Relaxed structures: NpPd3

In NpPd3, every Np atom was replaced by Sc, Y or La. Each began in the structure of NpPd3, and the atoms and the lattice relaxed within its symmetry.

NpPd3 (Pm-3m), spin-polarized, relaxed in r2SCAN:
{"group": "Pm-3m", "cell": {"a": 4.125}, "sites": [["Np", "1a", 0, 0, 0], ["Pd", "3c", 0, 0.5, 0.5]]}

YPd3 (Pm-3m), held on the lattice of NpPd3, relaxed in PBEsol:
{"group": "Pm-3m", "cell": {"a": 4.076}, "sites": [["Pd", "3c", 0, 0.5, 0.5], ["Y", "1a", 0, 0, 0]]}

YPd3 (Pm-3m), held on the lattice of NpPd3, relaxed in r2SCAN:
{"group": "Pm-3m", "cell": {"a": 4.125}, "sites": [["Pd", "3c", 0, 0.5, 0.5], ["Y", "1a", 0, 0, 0]]}
